Relaxed structures: CsIO3

In CsIO3, every Cs atom was replaced by Na, Rb or Ag. Each began in the structure of CsIO3, and the atoms and the lattice relaxed within its symmetry.

CsIO3 (R3m), relaxed in vdW-DF3-opt2 (Quantum ESPRESSO):
{"group": "R3m", "cell": {"a": 6.526, "c": 8.03}, "sites": [["Cs", "3a", 0, 0, 0.9873], ["I", "3a", 0, 0, 0.5056], ["O", "9b", 0.1891, 0.3783, 0.28]]}

CsIO3 (R3m), relaxed in r2SCAN+D4 (our DFT code):
{"group": "R3m", "cell": {"a": 6.594, "c": 8.052}, "sites": [["Cs", "3a", 0, 0, 0.0103], ["I", "3a", 0, 0, 0.4929], ["O", "9b", 0.0523, 0.5262, 0.0546]]}

NaIO3 (R3m), unstable to distortion according to a learned potential, relaxed in r2SCAN (our DFT code) (doubtful: two programs disagree under PBEsol):
{"group": "R3m", "cell": {"a": 6.004, "c": 8.576}, "sites": [["I", "3a", 0, 0, 0.49], ["Na", "3a", 0, 0, 0.0806], ["O", "9b", 0.1782, 0.3564, 0.2541]]}

NaIO3 (R3m), unstable to distortion according to a learned potential, relaxed in PBEsol (our DFT code) (doubtful: two programs disagree under PBEsol):
{"group": "R3m", "cell": {"a": 5.953, "c": 8.314}, "sites": [["I", "3a", 0, 0, 0.4888], ["Na", "3a", 0, 0, 0.0695], ["O", "9b", 0.1758, 0.3517, 0.2582]]}

NaIO3 (R3m), unstable to distortion according to a learned potential, relaxed in vdW-DF3-opt2 (Quantum ESPRESSO):
{"group": "R3m", "cell": {"a": 5.958, "c": 8.377}, "sites": [["I", "3a", 0, 0, 0.4896], ["Na", "3a", 0, 0, 0.0659], ["O", "9b", 0.1747, 0.3495, 0.2592]]}

NaIO3 (R3m), unstable to distortion according to a learned potential, relaxed in r2SCAN+D4 (our DFT code):
{"group": "R3m", "cell": {"a": 5.969, "c": 8.485}, "sites": [["I", "3a", 0, 0, 0.4899], ["Na", "3a", 0, 0, 0.0766], ["O", "9b", 0.1774, 0.3549, 0.2555]]}

NaIO3 (R3m), unstable to distortion according to a learned potential, relaxed in LDA (SIESTA):
{"group": "R3m", "cell": {"a": 5.837, "c": 7.924}, "sites": [["I", "3a", 0, 0, 0.4848], ["Na", "3a", 0, 0, 0.0512], ["O", "9b", 0.1669, 0.3339, 0.2657]]}

RbIO3 (R3m), relaxed in vdW-DF3-opt2 (Quantum ESPRESSO):
{"group": "R3m", "cell": {"a": 6.315, "c": 7.851}, "sites": [["I", "3a", 0, 0, 0.5018], ["O", "9b", 0.1847, 0.3695, 0.281], ["Rb", "3a", 0, 0, 0.9882]]}

RbIO3 (R3m), relaxed in r2SCAN+D4 (our DFT code):
{"group": "R3m", "cell": {"a": 6.372, "c": 7.85}, "sites": [["I", "3a", 0, 0, 0.5033], ["O", "9b", 0.1883, 0.3766, 0.2796], ["Rb", "3a", 0, 0, 0.9909]]}

RbIO3 (R3m), relaxed in LDA (SIESTA):
{"group": "R3m", "cell": {"a": 6.094, "c": 7.559}, "sites": [["I", "3a", 0, 0, 0.4951], ["O", "9b", 0.1754, 0.3509, 0.2853], ["Rb", "3a", 0, 0, 0.9821]]}

AgIO3 (R3m), unstable to distortion according to a learned potential, relaxed in PBEsol (our DFT code):
{"group": "R3m", "cell": {"a": 5.948, "c": 8.339}, "sites": [["Ag", "3a", 0, 0, 0.0721], ["I", "3a", 0, 0, 0.4872], ["O", "9b", 0.1758, 0.3515, 0.2579]]}

AgIO3 (R3m), unstable to distortion according to a learned potential, relaxed in vdW-DF3-opt2 (Quantum ESPRESSO):
{"group": "R3m", "cell": {"a": 5.932, "c": 8.339}, "sites": [["Ag", "3a", 0, 0, 0.0584], ["I", "3a", 0, 0, 0.4899], ["O", "9b", 0.1741, 0.3482, 0.2615]]}

AgIO3 (R3m), unstable to distortion according to a learned potential, relaxed in r2SCAN+D4 (our DFT code):
{"group": "R3m", "cell": {"a": 5.918, "c": 8.399}, "sites": [["Ag", "3a", 0, 0, 0.0619], ["I", "3a", 0, 0, 0.4912], ["O", "9b", 0.1765, 0.353, 0.26]]}

AgIO3 (R3m), unstable to distortion according to a learned potential, relaxed in LDA (SIESTA):
{"group": "R3m", "cell": {"a": 5.773, "c": 7.898}, "sites": [["Ag", "3a", 0, 0, 0.0435], ["I", "3a", 0, 0, 0.4853], ["O", "9b", 0.0037, 0.5018, 0.9347]]}

RbIO3 (R3m), held on the lattice of CsIO3, relaxed in r2SCAN (our DFT code):
{"group": "R3m", "cell": {"a": 6.633, "c": 8.114}, "sites": [["I", "3a", 0, 0, 0.4933], ["O", "9b", 0.0528, 0.5264, 0.057], ["Rb", "3a", 0, 0, 0.0026]]}

RbIO3 (R3m), held on the lattice of CsIO3, relaxed in PBEsol (our DFT code):
{"group": "R3m", "cell": {"a": 6.519, "c": 8.015}, "sites": [["I", "3a", 0, 0, 0.5049], ["O", "9b", 0.1896, 0.3792, 0.2772], ["Rb", "3a", 0, 0, 0.9965]]}

RbIO3 (R3m), held on the lattice of CsIO3, relaxed in vdW-DF3-opt2 (Quantum ESPRESSO):
{"group": "R3m", "cell": {"a": 6.526, "c": 8.033}, "sites": [["I", "3a", 0, 0, 0.5047], ["O", "9b", 0.1887, 0.3773, 0.2783], ["Rb", "3a", 0, 0, 0.9935]]}

RbIO3 (R3m), held on the lattice of CsIO3, relaxed in r2SCAN+D4 (our DFT code):
{"group": "R3m", "cell": {"a": 6.594, "c": 8.055}, "sites": [["I", "3a", 0, 0, 0.494], ["O", "9b", 0.0514, 0.5257, 0.0564], ["Rb", "3a", 0, 0, 0.0038]]}

RbIO3 (R3m), held on the lattice of CsIO3, relaxed in LDA (SIESTA):
{"group": "R3m", "cell": {"a": 6.279, "c": 7.69}, "sites": [["I", "3a", 0, 0, 0.5014], ["O", "9b", 0.0251, 0.5125, 0.0509], ["Rb", "3a", 0, 0, 0.0128]]}
